Relaxed structures: Pb2Ge5Si5

One point defect at a time was put into Pb2Ge5Si5: Si vacancy (site 5 of 5); Ge vacancy (site 5 of 5); H interstitial. The perfect cell has 36 atoms. Its lattice was held, and the atoms relaxed.

A neutral Si vacancy (site 5 of 5) in Pb2Ge5Si5 (P3m1), 36-atom cell, relaxed in r2SCAN:
{"group": "P31m", "cell": {"a": 7.08, "c": 20.104}, "sites": [["Ge", "1a", 0, 0, 0.0851], ["Ge", "1a", 0, 0, 0.5685], ["Ge", "2b", "1/3", "2/3", 0.0979], ["Ge", "2b", "1/3", "2/3", 0.5685], ["Ge", "3c", 0, 0.3259, 0.1354], ["Ge", "3c", 0, 0.3339, 0.6093], ["Ge", "3c", 0, 0.6662, 0.2925], ["Pb", "3c", 0, 0.6609, 0.7878], ["Pb", "3c", 0, 0.7269, 0.939], ["Si", "1a", 0, 0, 0.4481], ["Si", "2b", "1/3", "2/3", 0.4483], ["Si", "2b", "1/3", "2/3", 0.979], ["Si", "3c", 0, 0.3263, 0.7279], ["Si", "3c", 0, 0.3318, 0.2552], ["Si", "3c", 0, 0.6663, 0.4131]]}

A neutral Si vacancy (site 5 of 5) in Pb2Ge5Si5 (P3m1), 36-atom cell, relaxed in PBEsol:
{"group": "P31m", "cell": {"a": 7.057, "c": 20.122}, "sites": [["Ge", "1a", 0, 0, 0.0821], ["Ge", "1a", 0, 0, 0.5679], ["Ge", "2b", "1/3", "2/3", 0.0979], ["Ge", "2b", "1/3", "2/3", 0.568], ["Ge", "3c", 0, 0.334, 0.2921], ["Ge", "3c", 0, 0.6661, 0.6091], ["Ge", "3c", 0, 0.676, 0.1349], ["Pb", "3c", 0, 0.2698, 0.9411], ["Pb", "3c", 0, 0.3402, 0.7898], ["Si", "1a", 0, 0, 0.4475], ["Si", "2b", "1/3", "2/3", 0.4478], ["Si", "2b", "1/3", "2/3", 0.979], ["Si", "3c", 0, 0.3338, 0.4127], ["Si", "3c", 0, 0.6684, 0.2548], ["Si", "3c", 0, 0.6748, 0.7277]]}

A neutral Ge vacancy (site 5 of 5) in Pb2Ge5Si5 (P3m1), 36-atom cell, relaxed in r2SCAN:
{"group": "P31m", "cell": {"a": 7.08, "c": 20.104}, "sites": [["Ge", "1a", 0, 0, 0.1007], ["Ge", "2b", "1/3", "2/3", 0.1], ["Ge", "2b", "1/3", "2/3", 0.5724], ["Ge", "3c", 0, 0.3064, 0.5992], ["Ge", "3c", 0, 0.3343, 0.1415], ["Ge", "3c", 0, 0.6703, 0.3], ["Pb", "3c", 0, 0.6668, 0.9246], ["Pb", "3c", 0, 0.67, 0.7751], ["Si", "1a", 0, 0, 0.4635], ["Si", "1a", 0, 0, 0.981], ["Si", "2b", "1/3", "2/3", 0.4529], ["Si", "2b", "1/3", "2/3", 0.9805], ["Si", "3c", 0, 0.3328, 0.7179], ["Si", "3c", 0, 0.3345, 0.2619], ["Si", "3c", 0, 0.6699, 0.4213]]}

A neutral Ge vacancy (site 5 of 5) in Pb2Ge5Si5 (P3m1), 36-atom cell, relaxed in PBEsol:
{"group": "P31m", "cell": {"a": 7.057, "c": 20.122}, "sites": [["Ge", "1a", 0, 0, 0.1015], ["Ge", "2b", "1/3", "2/3", 0.1008], ["Ge", "2b", "1/3", "2/3", 0.5744], ["Ge", "3c", 0, 0.3292, 0.3021], ["Ge", "3c", 0, 0.6656, 0.143], ["Ge", "3c", 0, 0.7111, 0.5942], ["Pb", "3c", 0, 0.3268, 0.7729], ["Pb", "3c", 0, 0.3337, 0.9231], ["Si", "1a", 0, 0, 0.4692], ["Si", "1a", 0, 0, 0.9815], ["Si", "2b", "1/3", "2/3", 0.4543], ["Si", "2b", "1/3", "2/3", 0.9812], ["Si", "3c", 0, 0.3294, 0.4236], ["Si", "3c", 0, 0.6646, 0.7133], ["Si", "3c", 0, 0.665, 0.2637]]}

A neutral H interstitial in Pb2Ge5Si5 (P3m1), 36-atom cell, relaxed in r2SCAN:
37
Lattice="6.1318 -3.5402 0 0 -7.0804 0 0 0 -20.1035" pbc="T T T"
H 0.59 -5.088 -19.522
Ge 4.301 -9.533 -18.17
Ge 0.186 -2.499 -18.17
Ge 2.327 -6.064 -17.98
Ge 4.343 -7.228 -17.261
Ge 2.253 -3.642 -17.338
Ge 0.193 -0.131 -17.338
Si 4.229 -7.162 -14.888
Si 2.172 -3.598 -14.938
Si 0.114 -0.082 -14.938
Ge 2.158 -8.325 -14.186
Ge 0.132 -4.796 -14.193
Ge 4.201 -4.787 -14.186
Si 2.117 -8.301 -11.779
Si 0.083 -4.767 -11.796
Si 4.16 -4.761 -11.779
Si 4.163 -9.473 -11.1
Si 2.105 -5.934 -11.095
Si 0.067 -2.407 -11.1
Ge 4.124 -9.444 -8.7
Ge 2.05 -5.902 -8.699
Ge 0.023 -2.386 -8.7
Ge 4.078 -7.073 -7.913
Ge 2.082 -3.532 -7.905
Ge 0.014 -0.034 -7.906
Si 3.925 -6.981 -5.543
Si 6.073 -3.572 -5.528
Si 2.048 -3.467 -5.528
Pb 6.034 -8.198 -4.773
Pb 4.019 -4.671 -4.347
Pb 1.971 -1.137 -4.349
Pb 6.084 -8.235 -1.866
Pb 1.918 -8.124 -1.347
Pb 3.902 -4.684 -1.345
Si 4.116 -9.313 -0.459
Si 6.033 -5.992 -0.459
Si 1.766 -5.747 -0.154

A neutral H interstitial in Pb2Ge5Si5 (P3m1), 36-atom cell, relaxed in PBEsol:
37
Lattice="6.1115 -3.5285 0 0 -7.057 0 0 0 -20.1219" pbc="T T T"
H 0.472 -5.015 -19.461
Ge 4.314 -9.512 -18.197
Ge 0.208 -2.511 -18.197
Ge 2.334 -6.052 -17.998
Ge 2.27 -3.637 -17.358
Ge 0.21 -0.149 -17.358
Ge 4.349 -7.216 -17.28
Si 2.171 -3.588 -14.956
Si 0.118 -0.088 -14.956
Si 4.216 -7.139 -14.902
Ge 2.155 -8.3 -14.201
Ge 0.138 -4.784 -14.218
Ge 4.191 -4.773 -14.201
Si 2.116 -8.276 -11.792
Si 0.089 -4.754 -11.818
Si 4.152 -4.749 -11.792
Si 4.158 -9.443 -11.123
Si 2.103 -5.917 -11.117
Si 0.073 -2.405 -11.123
Ge 4.119 -9.412 -8.719
Ge 2.046 -5.882 -8.717
Ge 0.027 -2.385 -8.719
Ge 4.068 -7.05 -7.923
Ge 2.085 -3.52 -7.919
Ge 0.02 -0.04 -7.92
Si 3.881 -6.937 -5.551
Si 6.059 -3.589 -5.539
Si 2.073 -3.442 -5.538
Pb 6.016 -8.168 -4.847
Pb 4.014 -4.652 -4.298
Pb 1.967 -1.137 -4.3
Pb 6.065 -8.21 -1.938
Pb 1.902 -8.067 -1.296
Pb 3.854 -4.681 -1.295
Si 4.124 -9.263 -0.464
Si 6.004 -6.004 -0.463
Si 1.659 -5.674 -0.121
